Relaxed structures: CoO

In CoO, every O atom was replaced by S or Se. Each began in the structure of CoO, and the atoms and the lattice relaxed within its symmetry.

CoO (P42/mmc), spin-polarized, unstable to distortion according to a learned potential, relaxed in r2SCAN:
{"group": "P4_2/mmc", "cell": {"a": 2.717, "c": 5.095}, "sites": [["Co", "2c", 0, 0.5, 0], ["O", "2e", 0, 0, 0.25]]}

CoS (P42/mmc), unstable to distortion according to a learned potential, relaxed in r2SCAN:
{"group": "P4_2/mmc", "cell": {"a": 3.106, "c": 6.105}, "sites": [["Co", "2c", 0, 0.5, 0], ["S", "2e", 0, 0, 0.25]]}

CoS (P42/mmc), unstable to distortion according to a learned potential, relaxed in PBEsol:
{"group": "P4_2/mmc", "cell": {"a": 2.993, "c": 6.185}, "sites": [["Co", "2c", 0, 0.5, 0], ["S", "2e", 0, 0, 0.25]]}

CoSe (P42/mmc), unstable to distortion according to a learned potential, relaxed in r2SCAN:
{"group": "P4_2/mmc", "cell": {"a": 3.25, "c": 6.518}, "sites": [["Co", "2c", 0, 0.5, 0], ["Se", "2e", 0, 0, 0.25]]}

CoSe (P42/mmc), unstable to distortion according to a learned potential, relaxed in PBEsol:
{"group": "P4_2/mmc", "cell": {"a": 3.113, "c": 6.641}, "sites": [["Co", "2c", 0, 0.5, 0], ["Se", "2e", 0, 0, 0.25]]}
